TiZn2Ge (P4/mmm)

This crystal was modelled from HfZn2Ga (P4/mmm) by replacing Ga by Ge, then replacing Hf by Ti.

VASP relaxed the cell in PBEsol, with PBE PAW potentials (Ti_sv, Zn, Ge_d), a 500 eV cutoff, Gaussian smearing of 0.1 eV. That geometry also served for r2SCAN (our DFT code). A copy was also relaxed with the machine-learned potential SevenNet-0 and PBE (our DFT code).

Computing times, on virtual CPUs of a shared Intel Xeon (Granite Rapids) server
Method | k-points | One run
PBEsol (VASP) | 10×10×9 | not given
PBE (our DFT code) | 10×10×9 | 13 s on 1 CPU
r2SCAN (our DFT code) | 10×10×9 | 60 s on 1 CPU
SevenNet-0 | n/a | under 1 s on 1 CPU
One run is the wall time to compute the 4-atom cell from scratch, at fixed geometry with those k-points, plus any analysis of its bands, orbitals and charges, which differs between methods.

The density of states is a broadened average over interpolated bands, and can be 20% or more from the value at the Fermi level itself. The Fermi velocity is from interpolated bands, which at times puts it 10 to 20% too low.

{"space_group": "P4/mmm (No. 123)", "abc_angstrom": [3.793, 3.793, 4.02], "angles": [90, 90, 90], "sites": [["Zn", "2e", 0, 0.5, 0.5], ["Ge", "1a", 0, 0, 0], ["Ti", "1c", 0.5, 0.5, 0]]}

Property | PBEsol | SevenNet-0 | r2SCAN | PBE
Formation energy (eV/atom) | −0.337 | −0.339 | n/a | n/a
Volume per atom (Å³) | 14.46 | 15.70 | n/a | 15.15
Bulk modulus (GPa) | n/a | 102 | n/a | n/a
Density of states at E_F (states/eV per atom) | 0.33 | n/a | 0.29 | 0.37
Mean Fermi velocity (10⁵ m/s) | 6.0 | n/a | 6.6 | 5.7

It has no band gap in PBEsol, and the states at the Fermi level are mainly Ti d.

At 0 K, SevenNet-0 finds a vibration that is very soft or unstable.